Crystal record: Ti2Nb2CN3 (Imm2)

The starting structure is that of TiNbN2 (I4_1/amd), with 1/4 of the N replaced by C in one ordered arrangement.

How was it computed?
Structure relaxed by r2SCAN in our DFT code. Relaxed separately: PBEsol (our DFT code).

Computing times, on virtual CPUs of a shared AMD EPYC server
Method | k-points | One run
r2SCAN (our DFT code) | 11×11×11 | 83 s on 1 CPU
PBEsol (our DFT code) | 11×11×11 | 74 s on 1 CPU
OFR2 (VASP) | 11×11×11 | not given
rSCAN (VASP) | 11×11×11 | not given
HSE06 (our DFT code) | 9×9×9 | 60 s on 8 CPUs
HSE12+SOC (our DFT code) | 9×9×9 | 4.2 min on 16 CPUs
RPA@r2SCAN (VASP) | n/a | not given
One run is the wall time to compute the 8-atom cell from scratch, at fixed geometry with those k-points, plus any analysis of its bands, orbitals and charges, which differs between methods. The RPA's time for a cell covers about twenty starts of its program, on the primitive cell and several k-meshes, which count as one run.

The formation energy's elemental references include diamond-cubic C. The resistivity is only the part that phonons cause in a perfect, ordered crystal, by the Boltzmann equation with harmonic phonons and no thermal expansion. In tests, half of 74 compounds measured 1.1 to 2 times r2SCAN's value, or 1.2 to 2.1 times PBEsol's, in part from their defects. A quarter measured more, carbides often several times as much, and a few about a third less than was computed. With a mean free path under about 3 nm a real metal's resistivity begins to saturate. That is left out, and may be why PBEsol puts titanium's and vanadium's about 25% high. Vanadium's is 60% high in r2SCAN, which makes its coupling too strong. The mean over directions is the inverse of the mean conductivity, and is near a polycrystal's value.

Where are the atoms?
data_Ti2Nb2CN3
_symmetry_space_group_name_H-M 'Imm2'
_symmetry_Int_Tables_number 44
_cell_length_a 4.342
_cell_length_b 4.354
_cell_length_c 8.706
_cell_angle_alpha 90
_cell_angle_beta 90
_cell_angle_gamma 90
loop_
_atom_site_label
_atom_site_fract_x
_atom_site_fract_y
_atom_site_fract_z
C1 0 0.5 0.4946
N1 0 0 0.2444
N2 0 0.5 0.0059
N3 0 0 0.7548
Ti1 0 0 0.0001
Ti2 0 0.5 0.2565
Nb1 0.5 0 0.243
Nb2 0 0 0.5007

What does the calculation predict?
Formation energy (eV/atom): r2SCAN gives −1.403, PBEsol gives −1.389
Volume per atom (Å³): r2SCAN gives 10.29, PBEsol gives 10.07
Resistivity from phonons at 300 K (mean over directions), in μΩ cm: r2SCAN gives 32.0, PBEsol gives 23.3
Bulk modulus (GPa): PBEsol gives 311

It has no band gap in r2SCAN, and the states at the Fermi level are mainly Ti d and Nb d. It has none in HSE06 or HSE12+SOC either.

What is known of its stability?
At 0 K, r2SCAN finds no imaginary vibration in a supercell of 512 atoms. The RPA's numerical error is about 5 meV per atom in a crystal with a clear gap and 15 in one without, or at times three times that, so it doesn't resolve smaller differences. In RPA@r2SCAN (VASP), at the r2SCAN geometry, this crystal's formation energy from the elements is −1.285 eV/atom.